Relaxed structures: Ni3Co3Ga2

Biaxial strain was applied to Ni3Co3Ga2 in the (001) plane. Positive strain is tensile. The atoms and the rest of the lattice relaxed, so that the only stress is the imposed one.

Ni3Co3Ga2 (Pmmm), +1.2% biaxial strain in the (001) plane, spin-polarized, relaxed in PBEsol:
{"group": "Pmmm", "cell": {"a": 3.502, "b": 3.655, "c": 6.955}, "sites": [["Co", "1h", 0.5, 0.5, 0.5], ["Co", "2r", 0, 0.5, 0.2566], ["Ga", "2s", 0.5, 0, 0.248], ["Ni", "1a", 0, 0, 0], ["Ni", "1c", 0, 0, 0.5], ["Ni", "1f", 0.5, 0.5, 0]]}

Ni3Co3Ga2 (Pmmm), +1.2% biaxial strain in the (001) plane, spin-polarized, relaxed in HSE06 (doubtful):
{"group": "Pmmm", "cell": {"a": 3.439, "b": 3.984, "c": 7.048}, "sites": [["Co", "1h", 0.5, 0.5, 0.5], ["Co", "2r", 0, 0.5, 0.245], ["Ga", "2s", 0.5, 0, 0.245], ["Ni", "1a", 0, 0, 0], ["Ni", "1c", 0, 0, 0.5], ["Ni", "1f", 0.5, 0.5, 0]]}

Ni3Co3Ga2 (Pmmm), +2.4% biaxial strain in the (001) plane, spin-polarized, relaxed in PBEsol:
{"group": "Pmmm", "cell": {"a": 3.543, "b": 3.699, "c": 6.841}, "sites": [["Co", "1h", 0.5, 0.5, 0.5], ["Co", "2r", 0, 0.5, 0.2569], ["Ga", "2s", 0.5, 0, 0.2482], ["Ni", "1a", 0, 0, 0], ["Ni", "1c", 0, 0, 0.5], ["Ni", "1f", 0.5, 0.5, 0]]}

Ni3Co3Ga2 (Pmmm), +3.6% biaxial strain in the (001) plane, spin-polarized, relaxed in PBEsol:
{"group": "Pmmm", "cell": {"a": 3.585, "b": 3.742, "c": 6.724}, "sites": [["Co", "1h", 0.5, 0.5, 0.5], ["Co", "2r", 0, 0.5, 0.2571], ["Ga", "2s", 0.5, 0, 0.2483], ["Ni", "1a", 0, 0, 0], ["Ni", "1c", 0, 0, 0.5], ["Ni", "1f", 0.5, 0.5, 0]]}

Ni3Co3Ga2 (Pmmm), +3.6% biaxial strain in the (001) plane, spin-polarized, relaxed in HSE06 (doubtful):
{"group": "Pmmm", "cell": {"a": 3.52, "b": 4.079, "c": 6.702}, "sites": [["Co", "1h", 0.5, 0.5, 0.5], ["Co", "2r", 0, 0.5, 0.249], ["Ga", "2s", 0.5, 0, 0.2505], ["Ni", "1a", 0, 0, 0], ["Ni", "1c", 0, 0, 0.5], ["Ni", "1f", 0.5, 0.5, 0]]}

Ni3Co3Ga2 (Pmmm), +3.6% biaxial strain in the (001) plane, other dimensions held, spin-polarized, relaxed in PBEsol:
{"group": "Pmmm", "cell": {"a": 3.585, "b": 3.742, "c": 7.067}, "sites": [["Co", "1h", 0.5, 0.5, 0.5], ["Co", "2r", 0, 0.5, 0.2584], ["Ga", "2s", 0.5, 0, 0.2474], ["Ni", "1a", 0, 0, 0], ["Ni", "1c", 0, 0, 0.5], ["Ni", "1f", 0.5, 0.5, 0]]}

Ni3Co3Ga2 (Pmmm), +3.6% biaxial strain in the (001) plane, other dimensions held, spin-polarized, relaxed in HSE06 (doubtful):
{"group": "Pmmm", "cell": {"a": 3.52, "b": 4.079, "c": 7.022}, "sites": [["Co", "1h", 0.5, 0.5, 0.5], ["Co", "2r", 0, 0.5, 0.2452], ["Ga", "2s", 0.5, 0, 0.2449], ["Ni", "1a", 0, 0, 0], ["Ni", "1c", 0, 0, 0.5], ["Ni", "1f", 0.5, 0.5, 0]]}
